Computed properties of Si2Te3S (Cm)

This crystal was derived from SiS2 (Ibam) by replacing 75% of the S by Te in an ordered pattern.

The geometry is from r2SCAN+D3(BJ) (our DFT code, 500 eV cutoff) under symmetry constraints. Values from the hybrid HSE06+D3 (VASP) and rVV10 (our DFT code) follow a separate relaxation.

Computing times, on virtual CPUs of a shared AMD EPYC server
Method | k-points | One run
r2SCAN+D3(BJ) (our DFT code) | 6×6×6 | 2.3 min on 1 CPU
r2SCAN+D3(BJ) (VASP) | 6×6×6 | not given
rVV10 (our DFT code) | 6×6×6 | 65 s on 1 CPU
r2SCAN+D4 (VASP) | 6×6×6 | not given
HSE06+D3 (VASP) | 3×3×3 | not given
RPA@r2SCAN (VASP) | n/a | not given
One run is the wall time to compute the 6-atom cell from scratch, at fixed geometry with those k-points, plus any analysis of its bands, orbitals and charges, which differs between methods. Semilocal runs correct the energies, forces and stresses of HSE06+D3 (VASP) for a coarse k-mesh, and a single run's time leaves them out. The RPA's time for a cell covers about twenty starts of its program, on the primitive cell and several k-meshes, which count as one run.

Spin-orbit coupling is left out of the properties listed below, though the crystal holds Te. The formation energy's elemental references include the S8 molecule. HSE06+D3 (VASP): In tests on layered crystals, this functional mostly had a layer's own lattice within 1%, but put the layers 2 to 3% too far apart. The HSE06+D3 k-mesh is coarse, which can put its gap about 0.05 eV off.

data_Si2Te3S
_symmetry_space_group_name_H-M 'Cm'
_symmetry_Int_Tables_number 8
_cell_length_a 11.757
_cell_length_b 6.165
_cell_length_c 6.461
_cell_angle_alpha 90
_cell_angle_beta 122.12
_cell_angle_gamma 90
loop_
_atom_site_label
_atom_site_fract_x
_atom_site_fract_y
_atom_site_fract_z
Si1 0.4975 0.2403 0.991
Te1 0.6292 0 0.3562
S1 0.3931 0 0.7088
Te2 0.8597 0 0.0708
Te3 0.1231 0 0.882

Si has 1 S at 2.16 and 3 Te at 2.50 to 2.52 Å.

Property | r2SCAN+D3(BJ) | HSE06+D3 | rVV10
Band gap (eV) | 0.93 | 1.69 | 0.30
Formation energy (eV/atom) | −0.220 | n/a | −0.130
Volume per atom (Å³) | 33.05 | 35.10 | 32.85
Harmonic-mean electron mass (m_e) | 0.534 | n/a | 0.464
Harmonic-mean hole mass (m_e) | 1.36 | n/a | 1.24

In r2SCAN+D3(BJ) the gap is indirect; the valence edge is mainly Te p; the conduction edge is mainly Te p and Si s.

At 0 K, r2SCAN+D3(BJ) finds no imaginary vibration at the zone centre, though rVV10 finds almost no stiffness against one strain. The RPA's numerical error is about 5 meV per atom in a crystal with a clear gap and 15 in one without, or at times three times that, so it doesn't resolve smaller differences. In RPA@r2SCAN (VASP), at the r2SCAN+D3(BJ) geometry, this crystal's formation energy from the elements is −0.244 eV/atom.